Computed properties of Cu2SnSSe2 (Cmc21)

The starting structure is a calculated one from the Alexandria database (agm004751323).

We optimised the atoms and lattice with plane-wave r2SCAN in our DFT code, keeping the symmetry. We then ran the hybrid HSE06 (our DFT code) on the result. For comparison we relaxed it with PBEsol (our DFT code).

Computing times, on virtual CPUs of a shared AMD EPYC server
Method | k-points | One run
r2SCAN (our DFT code) | 5×5×4 | 2.4 min on 1 CPU
r2SCAN (VASP) | 5×5×4 | not given
PBEsol (our DFT code) | 5×5×4 | 98 s on 1 CPU
r2SCAN+D3(BJ)-ATM (our DFT code) | 5×5×4 | 72 s on 1 CPU
HISS (our DFT code) | 3×3×3 | 1.8 min on 2 CPUs
HSE06 (our DFT code) | 3×3×3 | 88 s on 2 CPUs
One run is the wall time to compute the 12-atom cell from scratch, at fixed geometry with those k-points, plus any analysis of its bands, orbitals and charges, which differs between methods. Semilocal runs correct the energies, forces and stresses of HISS (our DFT code) and HSE06 (our DFT code) for a coarse k-mesh, and a single run's time leaves them out.

The formation energy's elemental references include the S8 molecule. The HSE06 k-mesh is coarse, which can put its gap about 0.1 eV off.

data_Cu2SnSSe2
_symmetry_space_group_name_H-M 'Cmc21'
_symmetry_Int_Tables_number 36
_cell_length_a 11.879
_cell_length_b 6.839
_cell_length_c 6.547
_cell_angle_alpha 90
_cell_angle_beta 90
_cell_angle_gamma 90
loop_
_atom_site_label
_atom_site_fract_x
_atom_site_fract_y
_atom_site_fract_z
S1 0 0.322 0.1146
Cu1 0.341 0.3264 0.4997
Se1 0.3231 0.344 0.1331
Sn1 0 0.677 0.0041

Cu has 1 S at 2.27 and 3 Se at 2.41 to 2.43 Å; Sn has 2 S at 2.53 to 2.55 and 2 Se at 2.54 Å.

At 0 K, PBEsol finds no imaginary vibration at the zone centre.

Band gap (eV): r2SCAN gives 0.00, HSE06 gives 0.45, PBEsol gives 0.00
Formation energy (eV/atom): r2SCAN gives −0.354, PBEsol gives −0.276
Volume per atom (Å³): r2SCAN gives 22.16, PBEsol gives 21.66
Bulk modulus (GPa): PBEsol gives 68
Harmonic-mean electron mass (m_e): HSE06 gives 0.078
Harmonic-mean hole mass (m_e): HSE06 gives 0.31

It has no band gap in r2SCAN. The hybrid HISS in our DFT code disagrees on the band gap, giving 0.82 eV.